Relaxed structures: CdZn3SnO6

Shear strain was applied to CdZn3SnO6 between [1-100] and [0001]. The strain is the decrease of the right angle between them, in hundredths of a radian. Indices refer to the conventional cell of the ordered crystal (R3m). Only the atoms relaxed in the strained cells.

CdZn3SnO6 (R3m), relaxed in r2SCAN (VASP):
{"group": "R3m", "cell": {"a": 3.39, "c": 41.988}, "sites": [["Cd", "3a", 0, 0, 0.1295], ["O", "3a", 0, 0, 0.0756], ["O", "3a", 0, 0, 0.209], ["O", "3a", 0, 0, 0.3098], ["O", "3a", 0, 0, 0.683], ["O", "3a", 0, 0, 0.8169], ["O", "3a", 0, 0, 0.9358], ["Sn", "3a", 0, 0, 0.9893], ["Zn", "3a", 0, 0, 0.2566], ["Zn", "3a", 0, 0, 0.7304], ["Zn", "3a", 0, 0, 0.864]]}

CdZn3SnO6 (R3m), relaxed in PBEsol (VASP):
{"group": "R3m", "cell": {"a": 3.388, "c": 41.938}, "sites": [["Cd", "3a", 0, 0, 0.1295], ["O", "3a", 0, 0, 0.0758], ["O", "3a", 0, 0, 0.2088], ["O", "3a", 0, 0, 0.3095], ["O", "3a", 0, 0, 0.6833], ["O", "3a", 0, 0, 0.8167], ["O", "3a", 0, 0, 0.9354], ["Sn", "3a", 0, 0, 0.9896], ["Zn", "3a", 0, 0, 0.2564], ["Zn", "3a", 0, 0, 0.7309], ["Zn", "3a", 0, 0, 0.8639]]}

CdZn3SnO6 (R3m), relaxed in BEEF-vdW (VASP):
{"group": "R3m", "cell": {"a": 3.445, "c": 42.952}, "sites": [["Cd", "3a", 0, 0, 0.8705], ["O", "3a", 0, 0, 0.0641], ["O", "3a", 0, 0, 0.1833], ["O", "3a", 0, 0, 0.317], ["O", "3a", 0, 0, 0.6901], ["O", "3a", 0, 0, 0.7908], ["O", "3a", 0, 0, 0.9241], ["Sn", "3a", 0, 0, 0.0106], ["Zn", "3a", 0, 0, 0.1364], ["Zn", "3a", 0, 0, 0.2698], ["Zn", "3a", 0, 0, 0.7434]]}

CdZn3SnO6 (R3m), relaxed in WC (SIESTA):
{"group": "R3m", "cell": {"a": 3.415, "c": 41.484}, "sites": [["Cd", "3a", 0, 0, 0.8696], ["O", "3a", 0, 0, 0.0657], ["O", "3a", 0, 0, 0.1834], ["O", "3a", 0, 0, 0.3164], ["O", "3a", 0, 0, 0.6914], ["O", "3a", 0, 0, 0.7919], ["O", "3a", 0, 0, 0.924], ["Sn", "3a", 0, 0, 0.0101], ["Zn", "3a", 0, 0, 0.1356], ["Zn", "3a", 0, 0, 0.2682], ["Zn", "3a", 0, 0, 0.7439]]}

CdZn3SnO6 (R3m), +2.25% shear strain between [1-100] and [0001], relaxed in r2SCAN (VASP):
{"group": "Cm", "cell": {"a": 5.873, "b": 3.39, "c": 14.089, "beta": 96.7}, "sites": [["Cd", "2a", 0.363, 0.5, 0.6116], ["O", "2a", 0.0612, 0, 0.1927], ["O", "2a", 0.1792, 0, 0.5494], ["O", "2a", 0.1922, 0.5, 0.0705], ["O", "2a", 0.287, 0.5, 0.3728], ["O", "2a", 0.3245, 0, 0.9511], ["O", "2a", 0.4331, 0.5, 0.7731], ["Sn", "2a", 0.0148, 0, 0.0321], ["Zn", "2a", 0.1302, 0, 0.4079], ["Zn", "2a", 0.2385, 0.5, 0.2302], ["Zn", "2a", 0.2762, 0, 0.8087]]}

CdZn3SnO6 (R3m), +2.25% shear strain between [1-100] and [0001], relaxed in PBEsol (VASP):
{"group": "Cm", "cell": {"a": 5.868, "b": 3.388, "c": 14.073, "beta": 96.7}, "sites": [["Cd", "2a", 0.3629, 0.5, 0.6116], ["O", "2a", 0.062, 0, 0.1937], ["O", "2a", 0.1792, 0, 0.5498], ["O", "2a", 0.1924, 0.5, 0.0714], ["O", "2a", 0.2877, 0.5, 0.3737], ["O", "2a", 0.3241, 0, 0.9501], ["O", "2a", 0.4321, 0.5, 0.7724], ["Sn", "2a", 0.0145, 0, 0.0311], ["Zn", "2a", 0.1308, 0, 0.4084], ["Zn", "2a", 0.2395, 0.5, 0.2307], ["Zn", "2a", 0.275, 0, 0.8073]]}

CdZn3SnO6 (R3m), +2.25% shear strain between [1-100] and [0001], relaxed in BEEF-vdW (VASP):
{"group": "Cm", "cell": {"a": 5.968, "b": 3.446, "c": 14.41, "beta": 96.64}, "sites": [["Cd", "2a", 0.3636, 0.5, 0.6116], ["O", "2a", 0.0617, 0, 0.1922], ["O", "2a", 0.1797, 0, 0.5499], ["O", "2a", 0.1922, 0.5, 0.0704], ["O", "2a", 0.2869, 0.5, 0.3724], ["O", "2a", 0.3242, 0, 0.9511], ["O", "2a", 0.4314, 0.5, 0.7721], ["Sn", "2a", 0.0149, 0, 0.032], ["Zn", "2a", 0.1307, 0, 0.4091], ["Zn", "2a", 0.2395, 0.5, 0.2301], ["Zn", "2a", 0.2753, 0, 0.8093]]}

CdZn3SnO6 (R3m), +2.25% shear strain between [1-100] and [0001], relaxed in WC (SIESTA):
{"group": "Cm", "cell": {"a": 5.916, "b": 3.415, "c": 13.925, "beta": 96.85}, "sites": [["Cd", "2a", 0.3627, 0.5, 0.6089], ["O", "2a", 0.063, 0, 0.1968], ["O", "2a", 0.1798, 0, 0.5504], ["O", "2a", 0.1932, 0.5, 0.0739], ["O", "2a", 0.288, 0.5, 0.3757], ["O", "2a", 0.3239, 0, 0.9491], ["O", "2a", 0.4316, 0.5, 0.7718], ["Sn", "2a", 0.0143, 0, 0.0303], ["Zn", "2a", 0.1301, 0, 0.407], ["Zn", "2a", 0.2397, 0.5, 0.2317], ["Zn", "2a", 0.2739, 0, 0.8045]]}

CdZn3SnO6 (R3m), +4.5% shear strain between [1-100] and [0001], relaxed in r2SCAN (VASP):
{"group": "Cm", "cell": {"a": 5.874, "b": 3.39, "c": 14.048, "beta": 95.43}, "sites": [["Cd", "2a", 0.3538, 0.5, 0.612], ["O", "2a", 0.0587, 0, 0.1927], ["O", "2a", 0.1735, 0, 0.5496], ["O", "2a", 0.1941, 0.5, 0.0705], ["O", "2a", 0.2822, 0.5, 0.3728], ["O", "2a", 0.3318, 0, 0.951], ["O", "2a", 0.4436, 0.5, 0.7727], ["Sn", "2a", 0.0187, 0, 0.0321], ["Zn", "2a", 0.1237, 0, 0.4081], ["Zn", "2a", 0.2346, 0.5, 0.2302], ["Zn", "2a", 0.2853, 0, 0.8086]]}

CdZn3SnO6 (R3m), +4.5% shear strain between [1-100] and [0001], relaxed in PBEsol (VASP):
{"group": "Cm", "cell": {"a": 5.869, "b": 3.388, "c": 14.032, "beta": 95.43}, "sites": [["Cd", "2a", 0.3554, 0.5, 0.6119], ["O", "2a", 0.0596, 0, 0.1936], ["O", "2a", 0.1751, 0, 0.55], ["O", "2a", 0.1946, 0.5, 0.0713], ["O", "2a", 0.2838, 0.5, 0.3738], ["O", "2a", 0.3317, 0, 0.9499], ["O", "2a", 0.4397, 0.5, 0.7721], ["Sn", "2a", 0.0188, 0, 0.031], ["Zn", "2a", 0.1252, 0, 0.4085], ["Zn", "2a", 0.2353, 0.5, 0.2308], ["Zn", "2a", 0.2809, 0, 0.8072]]}

CdZn3SnO6 (R3m), +4.5% shear strain between [1-100] and [0001], relaxed in BEEF-vdW (VASP):
{"group": "Cm", "cell": {"a": 5.97, "b": 3.446, "c": 14.368, "beta": 95.37}, "sites": [["Cd", "2a", 0.3565, 0.5, 0.6118], ["O", "2a", 0.0596, 0, 0.1922], ["O", "2a", 0.1758, 0, 0.55], ["O", "2a", 0.1943, 0.5, 0.0703], ["O", "2a", 0.2838, 0.5, 0.3724], ["O", "2a", 0.3313, 0, 0.951], ["O", "2a", 0.4375, 0.5, 0.7719], ["Sn", "2a", 0.0191, 0, 0.0319], ["Zn", "2a", 0.1262, 0, 0.4092], ["Zn", "2a", 0.236, 0.5, 0.2302], ["Zn", "2a", 0.2798, 0, 0.8093]]}

CdZn3SnO6 (R3m), +4.5% shear strain between [1-100] and [0001], relaxed in WC (SIESTA):
{"group": "Cm", "cell": {"a": 5.917, "b": 3.415, "c": 13.883, "beta": 95.58}, "sites": [["Cd", "2a", 0.355, 0.5, 0.6092], ["O", "2a", 0.0611, 0, 0.1968], ["O", "2a", 0.1754, 0, 0.5506], ["O", "2a", 0.1954, 0.5, 0.0738], ["O", "2a", 0.2836, 0.5, 0.3757], ["O", "2a", 0.3316, 0, 0.9489], ["O", "2a", 0.439, 0.5, 0.7715], ["Sn", "2a", 0.0187, 0, 0.0302], ["Zn", "2a", 0.124, 0, 0.4072], ["Zn", "2a", 0.2366, 0.5, 0.2317], ["Zn", "2a", 0.2796, 0, 0.8044]]}

CdZn3SnO6 (R3m), +6.75% shear strain between [1-100] and [0001], relaxed in r2SCAN (VASP):
{"group": "Cm", "cell": {"a": 5.876, "b": 3.39, "c": 14.009, "beta": 94.15}, "sites": [["Cd", "2a", 0.3461, 0.5, 0.6123], ["O", "2a", 0.0574, 0, 0.1926], ["O", "2a", 0.1692, 0, 0.5498], ["O", "2a", 0.1967, 0.5, 0.0703], ["O", "2a", 0.2809, 0.5, 0.3729], ["O", "2a", 0.3394, 0, 0.9508], ["O", "2a", 0.4469, 0.5, 0.7723], ["Sn", "2a", 0.0234, 0, 0.032], ["Zn", "2a", 0.1213, 0, 0.4083], ["Zn", "2a", 0.232, 0.5, 0.2303], ["Zn", "2a", 0.2868, 0, 0.8086]]}

CdZn3SnO6 (R3m), +6.75% shear strain between [1-100] and [0001], relaxed in PBEsol (VASP):
{"group": "Cm", "cell": {"a": 5.871, "b": 3.388, "c": 13.992, "beta": 94.16}, "sites": [["Cd", "2a", 0.3487, 0.5, 0.6123], ["O", "2a", 0.0572, 0, 0.1937], ["O", "2a", 0.1717, 0, 0.5502], ["O", "2a", 0.1967, 0.5, 0.0712], ["O", "2a", 0.2799, 0.5, 0.3739], ["O", "2a", 0.3392, 0, 0.9497], ["O", "2a", 0.4466, 0.5, 0.7716], ["Sn", "2a", 0.023, 0, 0.0309], ["Zn", "2a", 0.1196, 0, 0.4088], ["Zn", "2a", 0.2314, 0.5, 0.2309], ["Zn", "2a", 0.2862, 0, 0.807]]}

CdZn3SnO6 (R3m), +6.75% shear strain between [1-100] and [0001], relaxed in BEEF-vdW (VASP):
{"group": "Cm", "cell": {"a": 5.972, "b": 3.446, "c": 14.328, "beta": 94.1}, "sites": [["Cd", "2a", 0.3501, 0.5, 0.6121], ["O", "2a", 0.0568, 0, 0.1922], ["O", "2a", 0.1727, 0, 0.5502], ["O", "2a", 0.1963, 0.5, 0.0702], ["O", "2a", 0.2796, 0.5, 0.3725], ["O", "2a", 0.3386, 0, 0.9507], ["O", "2a", 0.445, 0.5, 0.7714], ["Sn", "2a", 0.0231, 0, 0.0318], ["Zn", "2a", 0.1204, 0, 0.4096], ["Zn", "2a", 0.2314, 0.5, 0.2303], ["Zn", "2a", 0.2859, 0, 0.8091]]}

CdZn3SnO6 (R3m), +6.75% shear strain between [1-100] and [0001], relaxed in WC (SIESTA):
{"group": "Cm", "cell": {"a": 5.919, "b": 3.415, "c": 13.844, "beta": 94.31}, "sites": [["Cd", "2a", 0.3482, 0.5, 0.6095], ["O", "2a", 0.0591, 0, 0.1968], ["O", "2a", 0.1717, 0, 0.5508], ["O", "2a", 0.198, 0.5, 0.0737], ["O", "2a", 0.2791, 0.5, 0.3758], ["O", "2a", 0.3397, 0, 0.9487], ["O", "2a", 0.4453, 0.5, 0.771], ["Sn", "2a", 0.0235, 0, 0.0301], ["Zn", "2a", 0.1179, 0, 0.4075], ["Zn", "2a", 0.2331, 0.5, 0.2318], ["Zn", "2a", 0.2845, 0, 0.8043]]}
